Relaxed structures: Ni2Si

Hydrostatic pressure was applied to Ni2Si. The atoms and the lattice relaxed at each pressure.

Ni2Si (P63/mmc), at 5 GPa, relaxed in PBEsol (Quantum ESPRESSO):
{"group": "P6_3/mmc", "cell": {"a": 3.846, "c": 4.874}, "sites": [["Ni", "2a", 0, 0, 0], ["Ni", "2c", "1/3", "2/3", 0.25], ["Si", "2d", "1/3", "2/3", 0.75]]}

Ni2Si (P63/mmc), at 10 GPa, relaxed in PBEsol (Quantum ESPRESSO):
{"group": "P6_3/mmc", "cell": {"a": 3.823, "c": 4.833}, "sites": [["Ni", "2a", 0, 0, 0], ["Ni", "2c", "1/3", "2/3", 0.25], ["Si", "2d", "1/3", "2/3", 0.75]]}

Ni2Si (P63/mmc), at 15 GPa, relaxed in PBEsol (Quantum ESPRESSO):
{"group": "P6_3/mmc", "cell": {"a": 3.804, "c": 4.801}, "sites": [["Ni", "2a", 0, 0, 0], ["Ni", "2c", "1/3", "2/3", 0.25], ["Si", "2d", "1/3", "2/3", 0.75]]}
